ZrTaCu2 (P4mm)

ZrTaCu2 was derived from ZrTiCu2 (P4mm; itself made from CuZr by substitution) by replacing Ti by Ta.

We optimised the atoms and lattice with plane-wave PBEsol in GPAW, keeping the symmetry. For comparison we relaxed it with the machine-learned potential PET-OMat-S.

Computing times, on virtual CPUs of a shared server
Method | k-points | One run
PBEsol (GPAW) | 7×7×3 | 90 s on 8 CPUs
r2SCAN (VASP) | 7×7×3 | not given
PET-OMat-S | n/a | under 1 s on 1 CPU
One run is the wall time to compute the 12-atom cell from scratch, at fixed geometry with those k-points, plus any analysis of its bands, orbitals and charges, which differs between methods.

A machine-learned potential finds that this structure, once disturbed, distorts and gains at least 19 meV per atom. The density of states is a broadened average over interpolated bands, and can be 20% or more from the value at the Fermi level itself.

data_ZrTaCu2
_symmetry_space_group_name_H-M 'P4mm'
_symmetry_Int_Tables_number 99
_cell_length_a 4.458
_cell_length_b 4.458
_cell_length_c 9.476
_cell_angle_alpha 90
_cell_angle_beta 90
_cell_angle_gamma 90
loop_
_atom_site_label
_atom_site_fract_x
_atom_site_fract_y
_atom_site_fract_z
Ta1 0 0 0.8344
Ta2 0.5 0.5 0.1582
Ta3 0.5 0.5 0.8406
Cu1 0 0.5 0.9914
Cu2 0 0.5 0.3233
Cu3 0 0.5 0.6853
Zr1 0 0 0.1599
Zr2 0 0 0.5065
Zr3 0.5 0.5 0.5007

At 0 K, PET-OMat-S finds it unstable, with imaginary vibration at the zone centre (down to 48i cm⁻¹). In PBEsol it is unstable against its elements.

Method | Formation energy (eV/atom) | Volume per atom (Å³) | Density of states within 0.4 eV of E_F (states/eV per atom)
PBEsol | 0.047 | 15.69 | 0.88
PET-OMat-S | 0.047 | 16.20 | n/a

It has no band gap in PBEsol, and the states at the Fermi level are mainly Zr d and Ta d.